Relaxed structures: Sn5Si2Ge7

One point defect at a time was put into Sn5Si2Ge7: Ge vacancy (site 4 of 7); H interstitial. The perfect cell has 42 atoms. Its lattice was held, and the atoms relaxed.

Sn5Si2Ge7 (R3m), relaxed in r2SCAN:
{"group": "R3m", "cell": {"a": 4.212, "c": 72.739}, "sites": [["Ge", "3a", 0, 0, 0.0325], ["Ge", "3a", 0, 0, 0.3229], ["Ge", "3a", 0, 0, 0.4592], ["Ge", "3a", 0, 0, 0.5795], ["Ge", "3a", 0, 0, 0.6134], ["Ge", "3a", 0, 0, 0.7096], ["Ge", "3a", 0, 0, 0.7433], ["Si", "3a", 0, 0, 0.2897], ["Si", "3a", 0, 0, 0.9994], ["Sn", "3a", 0, 0, 0.1389], ["Sn", "3a", 0, 0, 0.1776], ["Sn", "3a", 0, 0, 0.4228], ["Sn", "3a", 0, 0, 0.8612], ["Sn", "3a", 0, 0, 0.8999]]}

Sn5Si2Ge7 (R3m), relaxed in PBEsol:
{"group": "R3m", "cell": {"a": 4.196, "c": 72.774}, "sites": [["Ge", "3a", 0, 0, 0.2568], ["Ge", "3a", 0, 0, 0.2906], ["Ge", "3a", 0, 0, 0.3863], ["Ge", "3a", 0, 0, 0.4203], ["Ge", "3a", 0, 0, 0.5409], ["Ge", "3a", 0, 0, 0.677], ["Ge", "3a", 0, 0, 0.9675], ["Si", "3a", 0, 0, 0.0006], ["Si", "3a", 0, 0, 0.7101], ["Sn", "3a", 0, 0, 0.0999], ["Sn", "3a", 0, 0, 0.1386], ["Sn", "3a", 0, 0, 0.5772], ["Sn", "3a", 0, 0, 0.8225], ["Sn", "3a", 0, 0, 0.8611]]}

A neutral Ge vacancy (site 4 of 7) in Sn5Si2Ge7 (R3m), 42-atom cell, relaxed in r2SCAN:
41
Lattice="0 -7.2962 0 -6.3187 -3.6481 0 2.1062 -1.216 -24.2463" pbc="T T T"
Si -2.159 -8.481 -24.241
Ge -2.183 -8.468 -21.82
Ge -4.277 -4.833 -21.831
Ge -0.059 -4.823 -21.831
Ge -0.065 -7.264 -21.081
Ge -2.167 -3.608 -21.081
Ge -4.302 -7.244 -21.001
Ge -0.103 -7.277 -18.629
Ge -2.175 -3.568 -18.629
Ge -4.346 -7.219 -18.501
Sn -4.314 -9.709 -17.646
Sn -2.173 -6.001 -17.646
Sn -0.162 -2.339 -17.461
Ge -4.093 -9.82 -14.99
Ge -1.967 -6.137 -14.99
Sn -1.463 -8.884 -14.691
Sn -4.429 -5.17 -14.261
Sn 0.156 -4.523 -14.261
Sn -2.02 -8.562 -11.704
Sn -4.114 -4.897 -11.41
Sn 0.078 -4.933 -11.41
Sn -4.077 -7.375 -10.154
Sn 0.003 -7.419 -10.14
Sn -1.998 -3.589 -10.14
Sn -4.184 -7.312 -7.313
Sn 0.005 -7.301 -7.303
Sn -2.099 -3.65 -7.303
Ge 0.015 -2.441 -6.357
Ge -4.207 -9.734 -6.344
Ge -2.099 -6.082 -6.344
Ge -4.232 -9.721 -3.869
Ge -2.122 -6.067 -3.869
Ge -0.012 -2.425 -3.874
Si -2.128 -8.5 -3.153
Si -4.232 -4.852 -3.148
Si -0.02 -4.853 -3.148
Ge -2.149 -8.487 -0.727
Ge -4.252 -4.84 -0.726
Ge -0.04 -4.841 -0.726
Si -0.043 -7.275 -0.002
Si -2.146 -3.621 -0.002

A neutral Ge vacancy (site 4 of 7) in Sn5Si2Ge7 (R3m), 42-atom cell, relaxed in PBEsol:
41
Lattice="0 -7.2674 0 -6.2937 -3.6337 0 2.0979 -1.2112 -24.2579" pbc="T T T"
Ge -2.114 -8.469 -21.834
Ge -4.202 -4.838 -21.835
Ge -0.01 -4.843 -21.835
Ge -4.221 -7.253 -21.054
Ge -0.01 -7.276 -21.067
Ge -2.096 -3.621 -21.067
Ge -0.015 -7.344 -18.6
Ge -4.278 -7.22 -18.581
Ge -2.039 -3.582 -18.6
Sn -4.21 -9.69 -17.655
Sn -2.105 -6.044 -17.655
Sn -0.02 -2.411 -17.307
Ge -4.173 -9.711 -14.989
Ge -2.068 -6.065 -14.989
Sn -1.62 -8.754 -14.498
Sn -4.597 -5.116 -14.427
Sn 0.035 -4.362 -14.427
Sn -2.116 -8.468 -11.603
Sn 0.013 -4.885 -11.546
Sn -4.155 -4.836 -11.546
Sn -0.004 -7.332 -10.15
Sn -2.044 -3.598 -10.15
Sn -4.21 -7.259 -10.146
Sn -4.189 -7.271 -7.313
Sn -0.002 -7.26 -7.316
Sn -2.105 -3.636 -7.316
Ge -0.001 -2.422 -6.352
Ge -4.197 -9.69 -6.339
Ge -2.099 -6.055 -6.339
Ge -4.201 -9.687 -3.86
Ge -2.103 -6.052 -3.86
Ge -0.005 -2.419 -3.867
Si -2.103 -8.475 -3.144
Si -4.202 -4.842 -3.147
Si -0.006 -4.841 -3.147
Ge -2.106 -8.474 -0.716
Ge -4.205 -4.841 -0.722
Ge -0.008 -4.839 -0.722
Si -4.209 -7.26 0.002
Si -0.005 -7.261 0
Si -2.106 -3.633 0

A neutral H interstitial in Sn5Si2Ge7 (R3m), 42-atom cell, relaxed in r2SCAN:
43
Lattice="0 -7.2962 0 -6.3187 -3.6481 0 2.1062 -1.216 -24.2463" pbc="T T T"
Ge -2.064 -8.536 -21.9
Ge -4.171 -4.888 -21.9
Ge 0.057 -4.897 -21.905
Ge -2.045 -3.683 -21.193
Ge -4.161 -7.317 -21.142
Ge 0.044 -7.33 -21.142
Ge -1.986 -3.717 -18.763
Ge 0.091 -7.362 -18.688
Ge -4.11 -7.342 -18.688
Sn -4.076 -9.807 -17.855
Sn -1.998 -6.115 -17.755
Sn 0.084 -2.509 -17.755
Ge -4.111 -9.787 -15.234
Ge -2.126 -5.973 -15.114
H 0.862 -5.362 -15.054
Ge -0.102 -2.468 -15.114
Sn -2.126 -8.395 -14.158
Sn -4.324 -4.906 -14.158
Sn -0.656 -4.485 -13.494
Sn -4.817 -9.379 -11.976
Sn -2.075 -8.568 -11.251
Sn -4.149 -4.864 -11.251
Sn -1.579 -3.953 -10.177
Sn -4.863 -7.307 -9.953
Sn -0.316 -6.727 -9.953
Sn -2.154 -3.62 -7.36
Sn -4.228 -7.277 -7.191
Sn -0.024 -7.292 -7.191
Ge -4.219 -9.725 -6.312
Ge -2.117 -6.015 -6.311
Ge -0.061 -2.455 -6.311
Ge -4.205 -9.733 -3.856
Ge -2.12 -6.075 -3.857
Ge -0.011 -2.423 -3.857
Si -2.108 -8.509 -3.155
Si -4.216 -4.864 -3.155
Si 0.002 -4.866 -3.171
Ge -2.087 -8.523 -0.751
Ge -4.193 -4.875 -0.751
Ge 0.025 -4.878 -0.765
Si -4.19 -7.308 -0.051
Si -6.297 -3.662 -0.051
Si -2.073 -3.667 -0.056

A neutral H interstitial in Sn5Si2Ge7 (R3m), 42-atom cell, relaxed in PBEsol:
43
Lattice="0 -7.2674 0 -6.2937 -3.6337 0 2.0979 -1.2112 -24.2579" pbc="T T T"
Ge -2.055 -8.503 -21.911
Ge -4.154 -4.87 -21.911
Ge 0.063 -4.881 -21.917
Ge -2.035 -3.67 -21.212
Ge -4.144 -7.286 -21.147
Ge 0.042 -7.303 -21.147
Ge -1.969 -3.708 -18.78
Ge -4.096 -7.307 -18.685
Ge 0.085 -7.334 -18.685
Sn -4.052 -9.773 -17.859
Sn -1.993 -6.085 -17.727
Sn 0.077 -2.499 -17.727
Ge -4.164 -9.708 -15.239
Ge -2.137 -5.885 -15.083
H 0.76 -5.284 -15.117
Ge -0.168 -2.475 -15.083
Sn -2.169 -8.317 -14.121
Sn -4.372 -4.865 -14.121
Sn -0.745 -4.415 -13.369
Sn -4.726 -9.384 -12.185
Sn -2.077 -8.433 -11.183
Sn -4.225 -4.885 -11.183
Sn -1.601 -3.921 -10.279
Sn -4.812 -7.43 -9.968
Sn -0.167 -6.652 -9.968
Sn -2.127 -3.617 -7.428
Sn -4.18 -7.267 -7.203
Sn 0.008 -7.281 -7.203
Ge -4.167 -9.707 -6.306
Ge -2.078 -5.99 -6.33
Ge -0.047 -2.473 -6.33
Ge -4.167 -9.706 -3.85
Ge -2.092 -6.06 -3.866
Ge 0.006 -2.425 -3.866
Si -2.081 -8.484 -3.163
Si -4.183 -4.857 -3.163
Si 0.02 -4.857 -3.181
Ge -2.067 -8.495 -0.754
Ge -4.166 -4.863 -0.754
Ge 0.036 -4.866 -0.77
Si -4.165 -7.285 -0.056
Si -6.263 -3.652 -0.056
Si -2.054 -3.659 -0.063
